Relaxed structures: K2PtSb2

Films of K2PtSb2 were cut with (010) or (100) faces. Each has the bulk's composition, and bare surfaces. Indices refer to the conventional cell of the ordered crystal (Cmcm). The in-plane lattice was held at the bulk's, and all atoms relaxed.

K2PtSb2 (Cmcm), relaxed in PBEsol:
{"group": "Cmcm", "cell": {"a": 6.892, "b": 14.495, "c": 6.377}, "sites": [["K", "4c", 0, 0.1946, 0.75], ["K", "4c", 0, 0.4068, 0.25], ["Pt", "4a", 0, 0, 0], ["Sb", "8g", 0.2053, 0.1097, 0.25]]}

K2PtSb2 (Cmcm), relaxed in r2SCAN+D3(BJ)-ATM:
{"group": "Cmcm", "cell": {"a": 6.954, "b": 14.364, "c": 6.422}, "sites": [["K", "4c", 0, 0.1944, 0.75], ["K", "4c", 0, 0.4047, 0.25], ["Pt", "4a", 0, 0, 0], ["Sb", "8g", 0.2024, 0.1111, 0.25]]}

The (010) surface of K2PtSb2 (Cmcm), 14.5 Å film, relaxed in HSE06:
20
Lattice="6.5901 0 0 0 7.1254 0 0 0 25.8878" pbc="T T F"
K 4.943 3.563 6.614
Sb 1.648 2.151 7.775
Sb 1.648 4.974 7.775
K 4.943 0 8.199
Pt 0.014 3.563 9.358
Pt 3.281 3.563 9.358
K 1.648 0 10.737
Sb 4.943 2.165 10.916
Sb 4.943 4.96 10.916
K 1.648 3.563 12.169
K 4.943 0 13.719
Sb 1.648 1.398 14.972
Sb 1.648 5.728 14.972
K 4.943 3.563 15.151
Pt 3.309 0 16.53
Pt 6.576 0 16.53
K 1.648 3.563 17.689
Sb 4.943 1.412 18.113
Sb 4.943 5.714 18.113
K 1.648 0 19.274

The (010) surface of K2PtSb2 (Cmcm), 14.5 Å film, relaxed in PBEsol:
20
Lattice="6.3767 0 0 0 6.8915 0 0 0 25.8878" pbc="T T F"
K 4.782 3.446 6.557
Sb 1.594 2.003 7.72
Sb 1.594 4.888 7.72
K 4.782 0 8.135
Pt 0.009 3.446 9.318
Pt 3.179 3.446 9.318
K 1.594 0 10.701
Sb 4.782 2.023 10.908
Sb 4.782 4.868 10.908
K 1.594 3.446 12.136
K 4.782 0 13.751
Sb 1.594 1.422 14.98
Sb 1.594 5.469 14.98
K 4.782 3.446 15.186
Pt 3.198 0 16.57
Pt 6.367 0 16.57
K 1.594 3.446 17.753
Sb 4.782 1.443 18.168
Sb 4.782 5.449 18.168
K 1.594 0 19.331

The (010) surface of K2PtSb2 (Cmcm), 14.5 Å film, relaxed in r2SCAN:
20
Lattice="6.5225 0 0 0 7.0747 0 0 0 25.8878" pbc="T T F"
K 4.892 3.537 6.593
Sb 1.631 2.114 7.749
Sb 1.631 4.961 7.749
K 4.892 0 8.183
Pt 0.007 3.537 9.342
Pt 3.254 3.537 9.342
K 1.631 0 10.727
Sb 4.892 2.129 10.928
Sb 4.892 4.946 10.928
K 1.631 3.537 12.14
K 4.892 0 13.748
Sb 1.631 1.408 14.96
Sb 1.631 5.666 14.96
K 4.892 3.537 15.161
Pt 3.268 0 16.545
Pt 6.515 0 16.545
K 1.631 3.537 17.705
Sb 4.892 1.423 18.139
Sb 4.892 5.651 18.139
K 1.631 0 19.295

The (010) surface of K2PtSb2 (Cmcm), 14.5 Å film, relaxed in r2SCAN+D3(BJ)-ATM:
20
Lattice="6.425 0 0 0 6.9569 0 0 0 25.8878" pbc="T T F"
K 4.819 3.478 6.566
Sb 1.606 2.049 7.744
Sb 1.606 4.907 7.744
K 4.819 0 8.187
Pt 3.213 3.478 9.344
Pt 6.424 3.478 9.344
K 1.606 0 10.761
Sb 4.819 2.069 10.958
Sb 4.819 4.887 10.958
K 1.606 3.478 12.134
K 4.819 0 13.754
Sb 1.606 1.409 14.93
Sb 1.606 5.548 14.93
K 4.819 3.478 15.127
Pt 0.001 0 16.544
Pt 3.212 0 16.544
K 1.606 3.478 17.701
Sb 4.819 1.429 18.144
Sb 4.819 5.528 18.144
K 1.606 0 19.322

The (100) surface of K2PtSb2 (Cmcm), 13.8 Å film, relaxed in HSE06:
40
Lattice="14.3292 0 0 0 6.5901 0 0 0 26.1677" pbc="T T F"
Sb 5.793 1.648 6.561
Sb 8.536 4.943 6.561
K 9.677 1.648 6.93
K 4.652 4.943 6.93
Pt 7.165 0 8.144
Pt 7.165 3.295 8.144
K 1.907 1.648 8.162
K 12.422 4.943 8.162
Sb 5.461 1.648 9.352
Sb 12.676 1.648 9.412
Sb 1.653 4.943 9.412
Sb 8.868 4.943 9.352
Pt 0 0 10.659
Pt 0 3.295 10.659
K 8.712 1.648 10.788
K 5.617 4.943 10.788
K 2.752 1.648 11.671
K 11.577 4.943 11.671
Sb 12.935 1.648 12.224
Sb 1.394 4.943 12.224
Sb 5.77 1.648 13.943
Sb 8.559 4.943 13.943
K 9.916 1.648 14.497
K 4.413 4.943 14.497
K 1.547 1.648 15.38
K 12.782 4.943 15.38
Pt 7.165 0 15.509
Pt 7.165 3.295 15.509
Sb 5.512 1.648 16.756
Sb 12.626 1.648 16.816
Sb 1.704 4.943 16.816
Sb 8.818 4.943 16.756
Pt 0 0 18.024
K 9.072 1.648 18.006
Pt 0 3.295 18.024
K 5.257 4.943 18.006
K 2.513 1.648 19.238
K 11.816 4.943 19.238
Sb 12.958 1.648 19.607
Sb 1.371 4.943 19.607

The (100) surface of K2PtSb2 (Cmcm), 13.8 Å film, relaxed in PBEsol:
40
Lattice="14.4957 0 0 0 6.3767 0 0 0 26.1677" pbc="T T F"
Sb 5.968 1.594 6.589
Sb 8.528 4.782 6.589
K 9.811 1.594 7.228
K 4.685 4.782 7.228
Pt 7.248 0 8.292
K 1.81 1.594 8.318
Pt 7.248 3.188 8.292
K 12.686 4.782 8.318
Sb 5.429 1.594 9.393
Sb 9.067 4.782 9.393
Sb 12.731 1.594 9.686
Sb 1.764 4.782 9.686
Pt 0 0 10.817
Pt 0 3.188 10.817
K 8.642 1.594 10.952
K 5.854 4.782 10.952
K 2.798 1.594 11.705
K 11.697 4.782 11.705
Sb 13.167 1.594 12.508
Sb 1.328 4.782 12.508
Sb 5.919 1.594 13.659
Sb 8.576 4.782 13.659
K 10.046 1.594 14.463
K 4.45 4.782 14.463
K 1.394 1.594 15.215
K 13.102 4.782 15.215
Pt 7.248 0 15.351
Pt 7.248 3.188 15.351
Sb 5.484 1.594 16.482
Sb 9.012 4.782 16.482
Sb 12.676 1.594 16.774
Sb 1.819 4.782 16.774
K 9.058 1.594 17.849
K 5.438 4.782 17.849
Pt 0 0 17.876
Pt 0 3.188 17.876
K 2.563 1.594 18.94
K 11.932 4.782 18.94
Sb 13.215 1.594 19.578
Sb 1.28 4.782 19.578

The (100) surface of K2PtSb2 (Cmcm), 13.8 Å film, relaxed in r2SCAN+D3(BJ)-ATM:
40
Lattice="14.3509 0 0 0 6.425 0 0 0 26.1677" pbc="T T F"
Sb 5.843 1.606 6.64
Sb 8.508 4.819 6.64
K 9.736 1.606 7.223
K 4.615 4.819 7.223
Pt 7.175 0 8.305
K 1.83 1.606 8.289
Pt 7.175 3.212 8.305
K 12.521 4.819 8.289
Sb 5.384 1.606 9.441
Sb 8.967 4.819 9.441
Sb 12.631 1.606 9.637
Sb 1.72 4.819 9.637
Pt 0 0 10.845
Pt 0 3.212 10.845
K 8.598 1.606 11.007
K 5.752 4.819 11.007
K 2.76 1.606 11.701
K 11.591 4.819 11.701
Sb 12.939 1.606 12.459
Sb 1.412 4.819 12.459
Sb 5.763 1.606 13.709
Sb 8.588 4.819 13.709
K 9.936 1.606 14.466
K 4.415 4.819 14.466
K 1.423 1.606 15.161
K 12.928 4.819 15.161
Pt 7.175 0 15.323
Pt 7.175 3.212 15.323
Sb 5.455 1.606 16.531
Sb 8.896 4.819 16.531
Sb 12.559 1.606 16.726
Sb 1.792 4.819 16.726
Pt 0 0 17.862
K 9.005 1.606 17.879
Pt 0 3.212 17.862
K 5.345 4.819 17.879
K 2.561 1.606 18.944
K 11.79 4.819 18.944
Sb 13.019 1.606 19.528
Sb 1.332 4.819 19.528
